Crystal record: DyCu3B2 (P6/mmm)

This crystal was derived from DyCo3B2 (P6/mmm) by replacing Co by Cu.

Method
Structure relaxed by PBEsol in our DFT code. Also run on that structure: the hybrid HSE06 (our DFT code) and PBEsol+U (VASP; U = 6 eV on Dy f). Relaxed separately: the machine-learned potential PET-OMat-S.

Computing times, on virtual CPUs of a shared Intel Xeon server
Method | k-points | One run
PBEsol (our DFT code) | 9×9×13 | 1.8 min on 2 CPUs
PBEsol+U (VASP) | 9×9×13 | not given
r2SCAN (VASP) | 9×9×13 | not given
HSE06 (our DFT code) | 7×7×11 | 6.3 min on 12 CPUs
PET-OMat-S | n/a | under 1 s on 1 CPU
One run is the wall time to compute the 6-atom cell from scratch, at fixed geometry with those k-points, plus any analysis of its bands, orbitals and charges, which differs between methods.

A machine-learned potential finds that this structure, once disturbed, distorts and gains at least 43 meV per atom. PBEsol: Without U the 4f levels lie too near the Fermi level. HSE06: An open 4f shell can settle in one of several states, which need not be the lowest. PBEsol+U: An open 4f shell can settle in one of several states. HSE06 tends to make a metal's bands too wide and its moments too large, so a GGA is often nearer to measurement. The density of states is a broadened average over interpolated bands, and can be 20% or more from the value at the Fermi level itself. The spins were started parallel, and another order may lie lower.

Structure
Hexagonal, P6/mmm (No. 191), with a = 5.060 Å, c = 3.151 Å
B 2c (1/3, 2/3, 0)
Cu 3g (0, 1/2, 1/2)
Dy 1a (0, 0, 0)

Properties
Property | Method and value
Formation energy (eV/atom) | PBEsol gives 0.017, PET-OMat-S gives 0.033
Spin moment per atom (μB) | PBEsol gives 0.81, HSE06 gives 0.86, PBEsol+U gives 0.90
Volume per atom (Å³) | PBEsol gives 11.65, PET-OMat-S gives 11.95
Bulk modulus (GPa) | PET-OMat-S gives 142
Density of states at E_F (states/eV per atom) | PBEsol gives 1.40, HSE06 gives 0.63, PBEsol+U gives 0.53

It has no band gap in PBEsol, and the states at the Fermi level are mainly Dy f. It has none in HSE06 either. All-electron PBEsol in the program FLEUR disagrees on the density of states at E_F, giving 2.15 states/eV per atom. OFR2 in the program VASP has no result, as it failed a test of convergence.

Stability
At 0 K, PET-OMat-S finds it unstable, with imaginary vibration in a supercell of 48 atoms (down to 75i cm⁻¹).